Relaxed structures from a DFT study of Sb on Ga's site in GaAs (F-43m)

They can include metastable forms and reference structures, such as a clean host or a free molecule. Learned potentials proposed many of the starting structures, and made any amorphous part.

A periodic cell (As64Ga63Sb, charge +1, atomic moments summing to 0.6 μB), relaxed in r2SCAN:
128
Lattice="-11.336 0 11.336 0 11.336 11.336 -11.336 11.336 0" pbc="T T T"
Ga -2.871 2.869 0.038
Ga -5.659 5.659 0.006
Ga -8.445 8.45 0.017
Ga -5.682 2.847 2.842
Ga -8.5 5.671 2.836
Ga -2.844 5.681 2.842
Ga -5.664 8.499 2.837
Ga -2.891 0.029 2.891
Ga -0.033 2.879 2.881
Ga -11.319 8.449 2.892
Ga -8.457 11.311 2.879
As -7.086 7.088 4.25
As -4.253 4.255 4.252
As -9.922 9.92 4.26
As -12.76 12.757 4.268
Ga -5.668 0.005 5.668
Ga -8.494 2.847 5.654
Ga -2.843 2.846 5.681
Ga -11.33 5.659 5.677
Ga -5.669 5.672 5.667
Ga -0.006 5.663 5.663
Ga -14.168 8.498 5.681
Ga -8.499 8.499 5.672
Ga -2.841 8.497 5.659
Ga -11.338 11.337 5.68
Ga -5.664 11.327 5.672
Ga -8.502 14.162 5.678
As -7.084 4.255 7.082
As -9.921 7.088 7.084
As -4.252 7.087 7.084
As -12.752 9.919 7.089
As -7.087 9.919 7.085
As -15.585 12.75 7.087
As -9.921 12.751 7.09
As -12.751 15.589 7.09
Ga -8.445 0.029 8.444
Ga -0.021 8.449 8.444
Ga -5.656 2.846 8.493
Ga -11.297 2.87 8.464
Ga -14.163 5.668 8.509
Ga -8.494 5.681 8.493
Ga -2.839 5.668 8.497
Ga -16.99 8.498 8.504
Ga -11.334 8.503 8.504
Ga -5.677 8.497 8.495
Ga -14.167 11.338 8.505
Ga -8.505 11.332 8.505
Ga -2.872 11.302 8.464
Ga -11.339 14.168 8.506
Ga -5.672 14.161 8.507
Ga -8.5 16.988 8.502
As -9.912 4.267 9.915
As -12.75 7.087 9.921
As -7.085 7.087 9.92
As -15.583 9.919 9.919
As -9.92 9.918 9.92
As -4.265 9.916 9.921
As -18.404 12.757 9.912
As -12.751 12.751 9.921
As -7.091 12.75 9.921
As -15.582 15.589 9.921
As -9.921 15.584 9.921
As -12.753 18.417 9.919
Ga -8.455 2.88 11.304
Ga -11.335 5.676 11.336
Ga -5.673 5.663 11.331
Ga -2.892 8.449 11.315
Ga -14.168 8.503 11.338
Ga -8.504 8.503 11.334
Ga -16.992 11.337 11.333
Ga -11.336 11.334 11.336
Ga -5.681 11.336 11.338
Ga -14.166 14.168 11.333
Ga -8.505 14.168 11.339
Ga -11.337 16.996 11.335
Sb -11.329 22.64 11.345
As -18.412 9.92 12.75
As -9.923 18.42 12.749
As -12.757 4.267 12.76
As -15.588 7.088 12.751
As -9.92 7.087 12.752
As -12.752 9.918 12.751
As -7.089 9.918 12.753
As -15.581 12.751 12.751
As -9.92 12.751 12.751
As -4.27 12.756 12.762
As -18.406 15.594 12.762
As -12.751 15.584 12.751
As -7.091 15.59 12.751
As -15.608 18.395 12.766
As -21.132 12.883 12.875
As -12.91 21.109 12.906
Ga -8.506 5.67 14.166
Ga -11.338 8.503 14.167
Ga -5.679 8.499 14.169
Ga -14.167 11.332 14.167
Ga -8.505 11.338 14.167
Ga -16.994 14.162 14.17
Ga -11.333 14.168 14.166
Ga -14.17 16.988 14.172
As -12.751 7.087 15.586
As -15.586 9.92 15.584
As -9.919 9.918 15.582
As -18.403 12.758 15.604
As -12.751 12.75 15.581
As -7.088 12.751 15.584
As -21.245 15.593 15.601
As -15.586 15.579 15.592
As -9.921 15.591 15.581
As -18.421 18.412 15.587
As -12.765 18.393 15.612
As -15.605 21.242 15.608
Ga -8.503 8.499 16.992
Ga -11.334 11.336 16.991
Ga -14.165 14.161 17
Ga -17.003 16.997 17.005
As -12.751 9.916 18.407
As -15.594 12.756 18.413
As -9.91 12.756 18.402
As -18.416 15.579 18.421
As -12.758 15.587 18.416
As -21.241 18.395 18.4
As -15.584 18.41 18.423
As -18.4 21.241 18.402
As -12.86 12.863 21.146
As -21.102 21.111 21.097
As -15.591 15.587 21.25
As -18.396 18.393 21.243

A periodic cell (As64Ga63Sb), relaxed in r2SCAN:
128
Lattice="-11.336 0 11.336 0 11.336 11.336 -11.336 11.336 0" pbc="T T T"
Ga -5.622 5.621 0.018
Ga -2.781 2.778 0.073
Sb -11.099 11.085 0.239
Ga -8.52 5.703 2.816
Ga -2.936 0.01 2.936
Ga -5.684 2.847 2.853
Ga -0.011 2.907 2.916
Ga -2.841 5.681 2.851
As -7.09 7.095 4.245
As -9.939 9.935 4.223
As -4.249 4.253 4.262
As -12.758 12.752 4.267
Ga -8.515 8.516 5.646
Ga -8.482 2.847 5.652
Ga -11.318 5.622 5.713
Ga -5.67 5.674 5.666
Ga -14.153 8.473 5.702
Ga -2.836 8.486 5.658
Ga -16.983 11.314 5.69
Ga -11.334 11.334 5.678
Ga -5.624 11.317 5.711
Ga -14.168 14.173 5.685
Ga -8.476 14.152 5.699
Ga -11.319 16.982 5.688
As -7.073 4.253 7.087
As -9.91 7.091 7.085
As -4.248 7.079 7.087
As -12.742 9.913 7.101
As -7.087 9.908 7.087
As -9.913 12.743 7.101
As -15.576 12.75 7.095
As -12.748 15.581 7.1
Ga -8.401 0.012 8.401
Ga -14.137 5.627 8.535
Ga -8.484 5.682 8.494
Ga -16.97 8.473 8.519
Ga -11.324 8.495 8.515
Ga -5.677 8.486 8.499
Ga -14.159 11.335 8.512
Ga -8.493 11.324 8.515
Ga -5.631 14.138 8.534
Ga -16.985 14.174 8.503
Ga -11.33 14.163 8.515
Ga -14.163 17.002 8.509
Ga -8.474 16.973 8.518
Ga -11.264 2.779 8.555
Ga -2.781 11.267 8.554
As -9.889 4.269 9.928
As -12.735 7.075 9.936
As -7.068 7.069 9.936
As -15.571 9.913 9.93
As -9.904 9.906 9.936
As -4.265 9.889 9.934
As -12.738 12.743 9.933
As -7.075 12.737 9.937
As -18.403 12.754 9.913
As -15.571 15.582 9.924
As -9.911 15.576 9.934
As -12.746 18.424 9.926
Ga -8.417 2.91 11.323
Ga -14.157 8.496 11.347
Ga -16.993 11.335 11.337
Ga -14.156 14.163 11.342
Ga -8.493 14.159 11.35
Ga -11.331 17 11.341
Ga -14.246 19.761 11.345
Ga -11.315 5.669 11.357
Ga -8.484 8.487 11.35
Ga -11.321 11.325 11.35
Ga -5.666 11.317 11.358
Ga -16.984 16.982 11.353
As -18.447 9.935 12.732
As -9.941 18.468 12.731
As -12.743 4.269 12.782
As -15.586 7.091 12.762
As -9.895 7.074 12.777
As -12.735 9.906 12.767
As -7.071 9.898 12.778
As -15.57 12.743 12.759
As -9.903 12.739 12.769
As -4.272 12.749 12.787
As -18.369 15.595 12.783
As -12.738 15.576 12.761
As -7.092 15.594 12.765
As -15.601 18.364 12.784
As -21.097 13.017 12.906
As -13.054 21.109 12.947
Ga -17.024 8.516 14.157
Ga -11.321 8.488 14.187
Ga -14.156 11.325 14.178
Ga -8.482 11.327 14.189
Ga -19.808 11.376 14.199
Ga -16.973 14.152 14.196
Ga -11.322 14.159 14.179
Ga -19.817 16.987 14.191
Ga -14.154 16.973 14.197
Ga -16.989 19.815 14.193
Ga -11.396 19.813 14.205
As -12.735 7.069 15.603
As -15.584 9.908 15.584
As -9.893 9.898 15.601
As -18.368 12.742 15.639
As -12.734 12.737 15.597
As -7.065 12.741 15.607
As -21.225 15.594 15.638
As -15.557 15.556 15.623
As -9.906 15.594 15.58
As -18.397 18.394 15.612
As -12.743 18.364 15.644
As -15.604 21.22 15.649
Ga -11.313 11.317 17.005
Ga -14.138 14.139 17.041
Ga -16.978 16.978 17.03
Ga -19.815 19.815 17.02
As -12.737 9.889 18.407
As -9.885 12.749 18.399
As -21.224 18.364 18.408
As -18.36 21.22 18.406
As -15.529 12.716 18.479
As -12.715 15.526 18.482
As -18.384 15.556 18.451
As -15.554 18.382 18.454
Ga -22.662 19.763 19.765
As -21.06 21.112 20.959
As -12.662 12.665 21.346
As -15.525 15.525 21.293
As -18.363 18.364 21.264
Ga -19.801 19.811 22.613

A periodic cell (As27Ga26Sb), relaxed in r2SCAN:
54
Lattice="-8.502 0 8.502 0 8.502 8.502 -8.502 8.502 0" pbc="T T T"
Ga -2.854 2.867 0.07
Ga -5.717 8.436 2.796
Ga -8.521 11.242 2.805
Ga -5.647 2.882 2.868
Ga -8.505 5.625 2.927
Ga -11.401 8.551 3.01
As -4.208 4.274 4.303
As -7.076 7.058 4.304
As -9.906 9.941 4.341
Ga -14.003 8.544 5.617
Ga -8.443 2.859 5.66
Ga -11.31 5.624 5.698
Ga -5.62 5.683 5.726
Ga -8.486 8.487 5.716
Ga -5.664 11.296 5.671
Ga -11.259 11.426 5.756
As -7.059 4.25 7.114
As -9.904 7.056 7.113
As -12.674 9.942 7.109
As -7.066 9.909 7.128
As -4.209 7.1 7.152
As -9.844 12.846 7.175
Sb -0.282 8.126 8.238
Ga -14.085 5.624 8.508
Ga -8.478 5.66 8.536
Ga -11.3 8.489 8.531
Ga -14.218 11.236 8.489
Ga -8.47 11.345 8.542
Ga -5.643 8.51 8.557
Ga -11.366 14.152 8.623
As -15.705 9.752 9.816
As -12.71 7.058 9.94
As -9.884 9.912 9.947
As -12.807 12.657 9.933
As -7.067 12.795 9.946
As -9.898 4.252 9.959
As -7.058 7.073 9.957
As -4.239 9.931 9.99
As -10.126 15.494 10.271
Ga -11.287 5.686 11.395
Ga -8.457 8.511 11.371
Ga -11.347 11.291 11.351
Ga -14.164 14.119 11.353
As -12.803 9.867 12.718
As -15.584 12.666 12.718
As -9.86 7.102 12.808
As -7.022 9.926 12.779
As -9.917 12.688 12.777
As -12.734 15.525 12.782
Ga -11.351 8.516 14.166
Ga -16.892 14.162 14.163
As -15.244 15.501 15.404
As -10.021 10.098 15.501
As -12.736 12.695 15.596

A periodic cell (As27Ga26Sb, charge +1, atomic moments summing to 0.6 μB), relaxed in r2SCAN:
54
Lattice="-8.502 0 8.502 0 8.502 8.502 -8.502 8.502 0" pbc="T T T"
Ga -2.865 2.861 0.037
Ga -5.633 5.641 0.012
Ga -5.675 2.849 2.83
Ga -2.841 5.66 2.834
Ga -2.892 0.035 2.888
Ga -0.038 2.87 2.873
Ga -8.483 5.643 2.866
Ga -5.64 8.47 2.861
As -4.252 4.251 4.251
As -7.086 7.087 4.26
As -9.922 9.919 4.269
Ga -5.608 0.031 5.603
Ga -8.464 2.863 5.636
Ga -0.021 5.637 5.627
Ga -2.859 8.461 5.642
Ga -2.834 2.846 5.672
Ga -11.327 5.67 5.675
Ga -5.667 5.661 5.662
Ga -8.502 8.501 5.676
Ga -5.674 11.325 5.675
As -7.086 4.263 7.088
As -9.918 7.087 7.086
As -4.263 7.083 7.084
As -12.738 9.918 7.083
As -7.087 9.915 7.087
As -9.91 12.757 7.093
Ga -5.627 2.874 8.466
Ga -2.873 5.639 8.478
Ga -8.504 5.679 8.501
Ga -11.33 8.501 8.502
Ga -5.677 8.501 8.5
Ga -8.503 11.328 8.501
Sb -8.479 16.958 8.521
As -9.917 4.262 9.917
As -12.746 7.085 9.916
As -7.087 7.088 9.916
As -9.917 9.915 9.916
As -4.271 9.922 9.921
As -12.749 12.749 9.93
As -7.094 12.76 9.907
As -15.486 10.042 10.018
As -10.087 15.481 10.074
Ga -5.678 5.672 11.325
Ga -8.505 8.5 11.327
Ga -11.328 11.326 11.33
As -9.919 7.081 12.74
As -7.084 9.919 12.735
As -12.749 15.566 12.748
As -12.749 9.926 12.757
As -15.577 12.744 12.752
As -9.924 12.744 12.756
As -15.429 15.48 15.414
As -9.996 10.004 15.509
As -12.747 12.741 15.579

A periodic cell (As27Ga26Sb, charge +2), relaxed in HSE06:
54
Lattice="-8.502 0 8.502 0 8.502 8.502 -8.502 8.502 0" pbc="T T T"
Ga -2.881 2.882 0.042
Ga -5.638 5.635 0.063
Ga -5.658 2.82 2.841
Ga -2.837 5.642 2.84
Ga -2.862 0.045 2.866
Ga -0.044 2.878 2.881
Ga -8.436 5.634 2.867
Ga -5.621 8.433 2.882
As -4.248 4.234 4.254
As -7.078 7.079 4.278
As -9.909 9.912 4.266
Ga -5.638 0.046 5.637
Ga -8.457 2.881 5.619
Ga -0.061 5.634 5.637
Ga -2.885 8.437 5.616
Ga -5.66 5.643 5.668
Ga -11.331 5.692 5.672
Ga -8.498 8.501 5.685
Ga -11.34 11.323 5.666
Ga -5.684 11.337 5.681
As -7.091 4.259 7.093
As -9.917 7.089 7.088
As -4.269 7.082 7.084
As -12.741 9.912 7.095
As -7.084 9.92 7.087
As -9.919 12.73 7.086
Ga -2.863 5.635 8.445
Sb -8.506 0.04 8.498
Ga -5.623 2.877 8.46
Ga -8.502 5.685 8.501
Ga -11.322 8.501 8.505
Ga -5.682 8.502 8.5
Ga -8.501 11.322 8.503
As -9.911 4.259 9.912
As -12.729 7.079 9.925
As -7.087 7.09 9.916
As -9.919 9.921 9.918
As -4.259 9.912 9.911
As -7.079 12.726 9.924
As -12.745 12.77 9.933
As -15.487 9.999 10.023
As -9.973 15.514 9.984
Ga -5.674 5.691 11.329
Ga -8.505 8.502 11.319
Ga -11.324 11.337 11.319
As -9.921 7.082 12.731
As -7.093 9.912 12.741
As -9.935 12.771 12.742
As -12.756 9.95 12.75
As -15.572 12.771 12.761
As -12.753 15.591 12.753
As -10.024 10.007 15.48
As -15.526 15.514 15.528
As -12.764 12.773 15.571

A periodic cell (As27Ga26Sb, charge +1, net moment 1 μB), relaxed in HSE06:
54
Lattice="-8.502 0 8.502 0 8.502 8.502 -8.502 8.502 0" pbc="T T T"
Ga -2.854 2.853 0.04
Ga -5.677 2.857 2.825
Ga -2.843 5.672 2.834
Ga -2.903 0.04 2.899
Ga -0.04 2.869 2.867
Ga -8.496 5.646 2.866
Ga -5.646 8.472 2.856
As -4.252 4.257 4.25
As -7.094 7.09 4.256
As -9.925 9.925 4.265
Ga -5.603 0.04 5.598
Ga -8.46 2.853 5.647
Ga -0.015 5.64 5.627
Ga -2.83 2.853 5.672
Ga -11.328 5.668 5.675
Ga -5.667 5.672 5.66
Ga -8.505 8.508 5.676
Ga -2.849 8.461 5.653
Ga -5.67 11.328 5.674
As -7.085 4.268 7.085
As -9.92 7.089 7.084
As -4.262 7.085 7.092
As -12.739 9.926 7.079
As -7.088 9.923 7.088
As -9.913 12.768 7.092
Ga -5.635 2.87 8.463
Ga -14.137 5.645 8.506
Ga -2.876 5.638 8.489
Ga -8.503 5.683 8.501
Ga -11.329 8.508 8.498
Ga -5.677 8.507 8.504
Ga -8.503 11.338 8.501
Sb -8.47 16.927 8.534
As -9.919 4.268 9.918
As -12.749 7.09 9.909
As -7.085 7.088 9.919
As -9.917 9.923 9.916
As -4.268 9.926 9.924
As -12.758 12.744 9.931
As -7.095 12.772 9.908
As -15.502 10.031 10.003
As -10.1 15.494 10.081
Ga -5.677 5.671 11.329
Ga -8.501 8.507 11.325
Ga -11.33 11.328 11.334
As -9.913 7.086 12.741
As -7.08 9.926 12.735
As -15.577 12.744 12.749
As -12.746 9.918 12.76
As -9.922 12.74 12.765
As -12.753 15.565 12.754
As -15.425 15.496 15.407
As -9.968 9.98 15.536
As -12.741 12.739 15.582

A periodic cell (As27Ga26Sb), relaxed in HSE06:
54
Lattice="-8.502 0 8.502 0 8.502 8.502 -8.502 8.502 0" pbc="T T T"
Ga -2.75 2.739 0.022
Sb -8.103 8.081 0.395
Ga -0.05 2.907 2.868
As -4.285 4.288 4.218
As -7.13 7.131 4.207
As -9.961 9.943 4.238
Ga -2.856 2.883 5.644
Ga -5.708 5.71 5.618
Ga -8.483 2.743 5.749
Ga -8.533 8.53 5.652
Ga -5.643 11.325 5.681
Ga -2.746 8.48 5.756
As -12.762 9.946 7.044
As -7.097 4.286 7.06
As -9.936 7.1 7.069
As -4.285 7.09 7.072
As -7.106 9.934 7.074
As -9.937 12.794 7.07
Ga -5.631 2.913 8.448
Ga -2.918 5.641 8.489
Ga -8.517 5.688 8.488
Ga -11.351 8.53 8.473
Ga -5.693 8.512 8.491
Ga -8.525 11.361 8.48
As -9.941 4.284 9.909
As -12.795 7.128 9.875
As -7.095 7.088 9.91
As -9.93 9.935 9.9
As -4.309 9.96 9.909
As -12.754 12.731 9.939
As -7.143 12.845 9.86
As -15.459 10.156 10.039
As -10.223 15.504 10.085
Ga -11.383 5.709 11.298
Ga -5.688 5.66 11.32
Ga -8.513 8.512 11.313
Ga -5.728 11.423 11.277
Ga -14.132 8.557 11.372
Ga -2.974 8.557 11.39
Ga -11.324 11.328 11.361
Ga -8.588 14.168 11.363
As -9.929 7.088 12.722
As -7.095 9.96 12.697
As -12.761 15.548 12.748
As -12.677 9.902 12.829
As -15.569 12.728 12.756
As -9.898 12.684 12.824
Ga -5.612 8.561 14.033
Ga -8.514 5.642 14.092
Ga -11.331 14.139 14.175
As -15.413 15.503 15.289
As -12.677 12.679 15.608
As -9.729 9.727 15.776
Ga -14.135 14.16 16.92

A periodic cell (As27Ga26Sb, charge -1, net moment 1 μB), relaxed in HSE06:
54
Lattice="-8.502 0 8.502 0 8.502 8.502 -8.502 8.502 0" pbc="T T T"
Sb -7.976 7.868 0.511
Ga -0.058 2.884 2.825
As -4.28 4.295 4.222
As -7.123 7.12 4.229
As -9.958 9.95 4.243
Ga -5.699 5.714 5.646
Ga -2.848 2.897 5.653
Ga -8.53 8.528 5.658
As -7.115 4.273 7.042
As -12.758 9.953 7.048
As -9.943 7.095 7.062
As -4.264 7.12 7.065
As -7.104 9.945 7.07
As -9.928 12.816 7.079
Ga -5.673 2.89 8.444
Ga -8.521 5.678 8.484
Ga -2.911 5.673 8.503
Ga -11.346 8.527 8.476
Ga -5.685 8.522 8.492
Ga -8.521 11.367 8.484
As -9.96 4.271 9.889
As -12.773 7.116 9.883
As -7.104 7.098 9.902
As -9.934 9.944 9.902
As -4.288 9.981 9.888
As -12.778 12.734 9.914
As -7.131 12.834 9.874
As -15.482 10.092 10.017
As -10.212 15.481 10.14
Ga -11.355 5.712 11.306
Ga -5.696 5.665 11.312
Ga -8.513 8.522 11.322
Ga -5.721 11.404 11.284
Ga -14.148 8.533 11.357
Ga -2.964 8.572 11.376
Ga -11.348 11.341 11.354
Ga -8.574 14.159 11.378
As -9.939 7.12 12.744
As -7.117 9.982 12.719
As -15.596 12.729 12.729
As -12.778 15.576 12.73
As -12.704 9.899 12.802
As -9.915 12.694 12.811
Ga -5.625 8.577 14.041
Ga -8.503 5.671 14.096
Ga -14.152 11.339 14.158
Ga -11.353 14.149 14.153
Ga -11.235 8.575 14.274
Ga -8.575 11.248 14.26
As -15.352 15.471 15.29
As -12.69 12.69 15.592
As -9.706 9.739 15.802
Ga -11.247 11.245 16.933
Ga -14.122 14.15 16.934

A periodic cell (As27Ga26Sb, charge -2), relaxed in HSE06:
54
Lattice="-8.502 0 8.502 0 8.502 8.502 -8.502 8.502 0" pbc="T T T"
Ga -5.715 2.931 2.823
Ga -8.489 5.822 2.78
Ga -2.892 0.187 2.956
As -4.247 4.306 4.243
As -7.05 7.158 4.226
As -9.869 10.036 4.269
Ga -5.634 0.056 5.665
Ga -2.825 2.894 5.685
Ga -5.699 5.688 5.671
Ga -8.498 8.534 5.652
Ga -8.513 2.749 5.771
As -4.261 7.131 7.048
As -9.87 12.803 7.048
As -7.061 4.227 7.1
As -9.904 7.098 7.063
As -7.064 9.947 7.077
As -12.752 9.982 7.091
Ga -2.651 5.901 8.414
Ga -11.275 2.81 8.497
Ga -8.474 5.681 8.481
Ga -11.323 8.537 8.469
Ga -5.655 8.525 8.507
Ga -8.496 11.365 8.476
Ga -14.197 11.304 8.608
Sb -8.888 16.061 8.678
As -15.729 9.82 9.753
As -12.706 12.782 9.784
As -9.897 4.276 9.918
As -12.757 7.128 9.887
As -7.057 7.094 9.922
As -9.907 9.95 9.906
As -4.283 10.001 9.932
As -7.098 12.85 9.857
As -10.736 15.025 10.752
Ga -11.327 5.723 11.312
Ga -8.482 8.532 11.324
Ga -14.209 8.617 11.252
Ga -16.91 11.326 11.251
Ga -11.329 11.424 11.312
Ga -14.069 14.161 11.281
As -12.717 9.939 12.703
As -15.523 12.743 12.676
As -9.898 7.114 12.752
As -7.071 9.956 12.752
As -9.807 12.685 12.799
As -12.77 15.611 12.805
Ga -14.132 11.341 14.133
Ga -11.278 14.145 14.111
Ga -16.924 14.152 14.087
Ga -11.314 8.566 14.178
As -15.488 15.566 15.446
As -12.68 12.721 15.56
As -9.835 9.766 15.741
Ga -14.106 14.182 16.912

A periodic cell (As27Ga26Sb, charge -4), relaxed in HSE06:
54
Lattice="-8.502 0 8.502 0 8.502 8.502 -8.502 8.502 0" pbc="T T T"
Ga -5.637 2.861 2.788
Ga -2.974 0.208 2.957
As -4.22 4.3 4.222
As -7.051 7.124 4.164
As -9.857 10.007 4.207
Ga -2.786 2.862 5.641
Ga -5.653 5.738 5.648
Ga -8.473 8.512 5.593
Ga -14.3 8.489 5.82
As -7.028 4.243 7.04
As -9.893 7.101 7.028
As -4.168 7.127 7.046
As -7.039 9.924 7.036
As -12.747 9.967 7.044
As -9.895 12.757 7.044
Ga -11.206 2.823 8.384
Ga -8.438 5.685 8.441
Ga -11.325 8.534 8.446
Ga -5.596 8.515 8.471
Ga -8.454 11.357 8.456
Ga -11.156 14.331 8.521
Ga -14.165 11.296 8.566
Sb -9.142 15.942 9.135
As -15.734 9.83 9.676
As -4.21 10.015 9.849
As -12.711 12.76 9.812
As -9.882 4.297 9.882
As -12.761 7.122 9.865
As -7.026 7.103 9.898
As -9.883 9.931 9.886
As -7.028 12.747 9.89
As -11.012 15.042 10.989
Ga -8.523 14.322 11.142
Ga -8.391 2.824 11.211
Ga -14.224 8.643 11.213
Ga -11.304 5.742 11.299
Ga -8.445 8.536 11.329
Ga -11.308 11.391 11.31
Ga -14.055 14.192 11.314
As -12.698 9.915 12.702
As -9.791 12.749 12.708
As -15.549 12.761 12.689
As -9.867 7.12 12.759
As -7.033 9.958 12.754
As -12.905 15.668 12.914
Ga -11.3 14.185 14.047
Ga -14.112 11.354 14.11
Ga -11.212 8.641 14.223
Ga -8.536 11.298 14.17
Ga -16.914 14.175 14.175
As -12.684 12.759 15.541
As -9.667 9.826 15.734
As -15.705 15.647 15.705
Ga -14.169 14.173 16.904

A periodic cell (As27Ga26Sb, charge -3, net moment 1 μB), relaxed in HSE06:
54
Lattice="-8.502 0 8.502 0 8.502 8.502 -8.502 8.502 0" pbc="T T T"
Ga -8.499 5.852 2.707
Ga -5.68 2.901 2.801
Ga -2.929 0.203 2.938
As -4.234 4.304 4.231
As -7.046 7.15 4.208
As -9.873 10.025 4.244
Ga -8.491 8.527 5.628
Ga -5.69 0.03 5.703
Ga -2.805 2.892 5.672
Ga -5.671 5.711 5.664
As -9.903 7.099 7.047
As -4.213 7.143 7.046
As -7.054 4.237 7.066
As -7.056 9.94 7.059
As -12.747 9.974 7.066
As -9.885 12.796 7.061
Ga -11.231 2.813 8.422
Ga -8.461 5.684 8.463
Ga -2.688 5.862 8.486
Ga -11.326 8.536 8.46
Ga -5.629 8.525 8.492
Ga -8.479 11.364 8.472
Ga -14.207 11.287 8.576
Sb -8.944 15.892 8.922
As -15.744 9.806 9.723
As -12.731 12.751 9.799
As -9.896 4.288 9.899
As -12.761 7.127 9.877
As -7.046 7.1 9.91
As -9.899 9.943 9.899
As -4.248 10.018 9.884
As -7.07 12.803 9.876
As -10.862 15.023 10.865
Ga -8.408 2.821 11.228
Ga -14.214 8.633 11.239
Ga -11.316 5.737 11.308
Ga -8.465 8.536 11.326
Ga -11.319 11.411 11.318
Ga -14.083 14.161 11.294
As -12.705 9.928 12.707
As -7.058 9.967 12.748
As -15.549 12.748 12.688
As -9.791 12.724 12.747
As -9.884 7.123 12.757
As -12.814 15.624 12.826
Ga -14.122 11.348 14.122
Ga -16.919 14.176 14.135
Ga -11.285 14.152 14.086
Ga -11.247 8.624 14.212
Ga -8.545 11.276 14.225
As -12.684 12.742 15.553
As -15.562 15.622 15.551
As -9.728 9.791 15.752
Ga -14.138 14.179 16.908

A periodic cell (As27Ga26Sb, charge +2), relaxed in DD-RSH-CAM:
54
Lattice="-8.502 0 8.502 0 8.502 8.502 -8.502 8.502 0" pbc="T T T"
Ga -2.881 2.881 0.041
Ga -5.64 5.636 0.064
Ga -5.657 2.818 2.842
Ga -2.836 5.641 2.84
Ga -2.859 0.044 2.864
Ga -0.043 2.877 2.88
Ga -8.434 5.635 2.865
Ga -5.621 8.431 2.883
As -4.248 4.234 4.254
As -7.079 7.079 4.28
As -9.908 9.911 4.265
Ga -5.641 0.044 5.64
Ga -8.458 2.88 5.619
Ga -0.061 5.636 5.638
Ga -2.885 8.436 5.616
Ga -5.66 5.641 5.669
Ga -11.331 5.692 5.672
Ga -8.498 8.501 5.686
Ga -11.34 11.321 5.666
Ga -5.684 11.337 5.681
As -7.093 4.258 7.094
As -9.917 7.09 7.088
As -4.27 7.083 7.085
As -12.743 9.911 7.096
As -7.084 9.92 7.087
As -9.919 12.729 7.086
Ga -2.861 5.637 8.445
Sb -8.506 0.045 8.498
Ga -5.624 2.876 8.461
Ga -8.502 5.686 8.501
Ga -11.322 8.501 8.505
Ga -5.682 8.502 8.5
Ga -8.501 11.322 8.503
As -9.909 4.258 9.911
As -12.728 7.079 9.924
As -7.087 7.09 9.916
As -9.919 9.92 9.918
As -4.257 9.911 9.91
As -7.079 12.725 9.924
As -12.745 12.772 9.933
As -15.488 9.995 10.022
As -9.967 15.518 9.978
Ga -5.673 5.691 11.329
Ga -8.505 8.502 11.319
Ga -11.324 11.337 11.319
As -9.921 7.083 12.73
As -7.094 9.911 12.741
As -9.936 12.773 12.741
As -12.756 9.951 12.75
As -15.571 12.772 12.761
As -12.753 15.592 12.753
As -10.023 10.005 15.481
As -15.532 15.518 15.534
As -12.765 12.774 15.57

A periodic cell (As27Ga26Sb, charge +1, net moment 1 μB), relaxed in DD-RSH-CAM:
54
Lattice="-8.502 0 8.502 0 8.502 8.502 -8.502 8.502 0" pbc="T T T"
Ga -2.851 2.851 0.04
Ga -5.678 2.858 2.824
Ga -2.843 5.672 2.834
Ga -2.903 0.042 2.898
Ga -0.042 2.868 2.865
Ga -8.496 5.647 2.865
Ga -5.647 8.471 2.855
As -4.252 4.255 4.25
As -7.095 7.09 4.256
As -9.924 9.925 4.266
Ga -5.604 0.042 5.598
Ga -8.46 2.851 5.649
Ga -0.016 5.641 5.628
Ga -2.829 2.853 5.673
Ga -11.328 5.667 5.675
Ga -5.667 5.671 5.659
Ga -8.505 8.508 5.676
Ga -2.847 8.46 5.654
Ga -5.67 11.328 5.674
As -7.086 4.269 7.086
As -9.92 7.089 7.084
As -4.263 7.086 7.092
As -12.739 9.925 7.08
As -7.088 9.923 7.088
As -9.912 12.769 7.093
Ga -5.636 2.869 8.461
Ga -14.138 5.646 8.506
Ga -2.876 5.64 8.488
Ga -8.503 5.684 8.501
Ga -11.328 8.508 8.498
Ga -5.678 8.507 8.503
Ga -8.503 11.337 8.501
Sb -8.469 16.924 8.536
As -9.919 4.269 9.918
As -12.749 7.09 9.908
As -7.085 7.089 9.919
As -9.917 9.923 9.916
As -4.269 9.927 9.923
As -12.758 12.744 9.931
As -7.096 12.774 9.907
As -15.505 10.028 10
As -10.097 15.499 10.077
Ga -5.677 5.67 11.328
Ga -8.501 8.507 11.325
Ga -11.33 11.328 11.334
As -9.913 7.086 12.74
As -7.081 9.926 12.734
As -15.578 12.743 12.749
As -12.746 9.918 12.76
As -9.921 12.739 12.765
As -12.753 15.563 12.754
As -15.429 15.501 15.41
As -9.964 9.975 15.54
As -12.74 12.739 15.583

A periodic cell (As27Ga26Sb), relaxed in DD-RSH-CAM:
54
Lattice="-8.502 0 8.502 0 8.502 8.502 -8.502 8.502 0" pbc="T T T"
Ga -2.742 2.731 0.021
Sb -8.085 8.063 0.413
Ga -0.055 2.908 2.866
As -4.286 4.288 4.217
As -7.134 7.135 4.202
As -9.962 9.943 4.238
Ga -2.856 2.884 5.644
Ga -5.71 5.713 5.613
Ga -8.534 8.531 5.652
Ga -5.641 11.324 5.683
Ga -8.484 2.735 5.757
Ga -2.738 8.481 5.764
As -12.762 9.946 7.043
As -7.099 4.288 7.057
As -9.937 7.1 7.068
As -4.287 7.091 7.069
As -7.107 9.935 7.074
As -9.937 12.796 7.07
Ga -5.633 2.915 8.443
Ga -2.921 5.642 8.485
Ga -8.517 5.688 8.487
Ga -11.351 8.531 8.473
Ga -5.694 8.512 8.49
Ga -8.526 11.36 8.479
As -9.944 4.287 9.907
As -12.8 7.132 9.872
As -7.094 7.088 9.911
As -9.93 9.935 9.9
As -4.314 9.965 9.906
As -12.753 12.729 9.94
As -7.148 12.852 9.855
As -15.46 10.158 10.038
As -10.224 15.507 10.082
Ga -11.388 5.711 11.296
Ga -5.689 5.658 11.319
Ga -8.514 8.511 11.312
Ga -5.732 11.431 11.273
Ga -14.13 8.56 11.375
Ga -2.979 8.563 11.389
Ga -11.323 11.327 11.363
Ga -8.591 14.167 11.364
As -9.933 7.09 12.719
As -7.098 9.965 12.692
As -12.762 15.545 12.747
As -12.671 9.901 12.835
As -15.568 12.726 12.758
As -9.896 12.68 12.83
Ga -5.612 8.568 14.028
Ga -8.518 5.643 14.09
Ga -11.331 14.138 14.175
As -15.414 15.506 15.287
As -12.671 12.674 15.61
As -9.71 9.709 15.795
Ga -14.134 14.159 16.917
